Tetragonal Sc5SnS4 from first principles

This crystal was modelled from Sc5GeSe4 (I4/m) by replacing Ge by Sn, then replacing Se by S.

Method
Structure relaxed by r2SCAN in the program VASP. Relaxed separately: PBEsol (VASP) and the machine-learned potential PET-OMat-S.

Computing times, on virtual CPUs of a shared Intel Xeon server
Method | k-points | One run
r2SCAN (VASP) | 7×7×7 | 3.5 min on 4 CPUs
PBEsol (VASP) | 7×7×7 | 5 min on 1 CPU
OFR2 (VASP) | 7×7×7 | 3.5 min on 2 CPUs
PET-OMat-S | n/a | under 1 s on 1 CPU
One run is the wall time to compute the 10-atom cell from scratch, at fixed geometry with those k-points, plus any analysis of its bands, orbitals and charges, which differs between methods.

The formation energy's elemental references include the S8 molecule. The density of states is a broadened average over interpolated bands, and can be 20% or more from the value at the Fermi level itself.

Structure
The crystal is tetragonal (I4/m). Its primitive cell in extended XYZ format, in Å:
10
Lattice="4.236 -4.236 -2.6992 -4.236 4.236 -2.6992 4.236 4.236 2.6992" pbc="T T T"
Sc 0 0 0
Sc 3.358 1.585 0
Sc 0.878 2.651 -2.699
Sc 1.585 5.114 0
Sc 2.651 -0.878 -2.699
Sn 0 0 -2.699
S 5.921 0.881 0
S -1.685 3.355 -2.699
S 0.881 2.551 0
S 3.355 1.685 -2.699

Properties
Formation energy (eV/atom): r2SCAN gives −1.771, PBEsol gives −1.661, PET-OMat-S gives −1.553
Volume per atom (Å³): r2SCAN gives 19.37, PBEsol gives 18.59, PET-OMat-S gives 19.43
Bulk modulus (GPa): PET-OMat-S gives 88
Density of states at E_F (states/eV per atom): r2SCAN gives 0.45, PBEsol gives 0.44

It has no band gap in r2SCAN, and the states at the Fermi level are mainly Sc d.

Stability
At 0 K, PET-OMat-S finds no imaginary vibration in a supercell of 80 atoms.